Crystal record: RbK2Fe2O4 (Fdd2)

The starting structure is that of K3Fe2O4 (Fddd), with the K on one of its sites replaced by Rb.

Method
VASP relaxed the atoms and the lattice in PBE+U, with PBE PAW potentials (O, K_sv, Fe_pv, Rb_sv), a 520 eV cutoff, Gaussian smearing of 0.05 eV, U = 5.3 eV on Fe d and 4×4×4 k-points along the computed cell's own vectors. r2SCAN was run once at that geometry, with no U, from the same starting spins. The spins are collinear and spin–orbit coupling is left out, so no moment has an orbital part. An atom's moment is the part within a sphere round it, so the atoms' moments needn't add up to the cell's. In a test, such moments on V to Ni lay typically 0.2 to 0.4 μB from measured ordered moments. In a test, a search of spin orders like the one below ended with antiparallel spins for three in four known antiferromagnets, and with parallel ones for seven in eight ferromagnets.

Computing times, on virtual CPUs of a shared Intel Xeon server
Method | k-points | Work | Runs | Total CPU time
PBE+U (VASP) | 4×4×4 | 1 cell of 18 atoms, relaxed | 22 | 27 h
r2SCAN (VASP) | 4×4×4 | 1 cell of 18 atoms, fixed geometry | 1 | 1.8 h
A total includes any relaxation, mostly from another method's geometry, and further runs for band edges, spin states, other properties or references, whose cells and meshes can differ.

The PBE+U formation energy is against the pure elements, each relaxed by the same method but with no U on Fe. It includes the fitted corrections of Wang et al. (2021) that the Materials Project uses: −0.687 eV for each O and −2.256 eV for each Fe. In a test on known compounds, such values lay typically 0.05 eV per atom from measured enthalpies, and over 0.18 in one case of ten. It doesn't show whether the crystal is stable against other compounds.

Structure
The crystal is orthorhombic (Fdd2). Its 18-atom cell in extended XYZ format, in Å:
18
Lattice="6.0647 0 0 -3.0323 -5.8419 0 -3.0323 0 -8.8181" pbc="T T T"
O 2.244 -4.316 -2.167
O -2.934 -3.707 -8.794
O -1.613 -0.786 -4.385
O -1.418 -5.078 -4.385
O -0.097 -2.157 -8.794
O 0.789 -1.548 -2.167
O 2.305 -1.395 -6.576
O 0.728 -4.469 -6.576
K 0.001 -0.011 -6.934
K -1.516 -2.932 -6.375
K -1.516 -2.932 -2.525
K 3.033 -0.011 -1.966
Fe 1.517 -2.932 -7.847
Fe 0.001 -0.011 -3.438
Fe 3.033 -0.011 -5.463
Fe 1.517 -2.932 -1.054
Rb 1.517 -2.932 -4.444
Rb 0.001 -0.011 -0.035

Spin moments in μB, in the same order of atoms:
PBE+U: 0.18 0.17 0.17 0.17 0.17 0.18 0.18 0.18 0.00 0.00 0.00 0.00 3.75 3.75 4.19 4.19 0.00 0.00
r2SCAN: 0.26 0.25 0.25 0.25 0.25 0.26 0.26 0.26 0.00 0.00 0.00 0.00 3.67 3.67 3.94 3.94 0.00 0.00

Results
Property | Method and value
Net spin moment of the 18-atom cell | PBE+U gives 18.00 μB, r2SCAN gives 18.01 μB
Formation energy | PBE+U gives −1.592 eV/atom
Volume | PBE+U gives 17.36 Å³ per atom

In PBE+U the state given has parallel spins, and a gap at the computed k-points. Its spins started with sizes of 5 μB on Fe. The crystal was first relaxed from a start with parallel spins, and two other patterns of signs were then tried at that geometry. The first state was taken further. The nearest other had antiparallel spins that cancel, and lay 10 meV per atom of Fe above it. So small a difference leaves the true order open. While the symmetry was kept, the lowest of these states had partly filled d levels and no gap. So it was relaxed again with no symmetry, which lets the d orbitals fill otherwise. That lowered it by 40 meV per atom, and gave the structure and values here. The orders weren't compared again. Any distortions of under 0.02 Å were then averaged out. The crystal started in the space group Fddd and ended in Fdd2. That change may belong to this one state at 0 K, and need not be seen in a sample.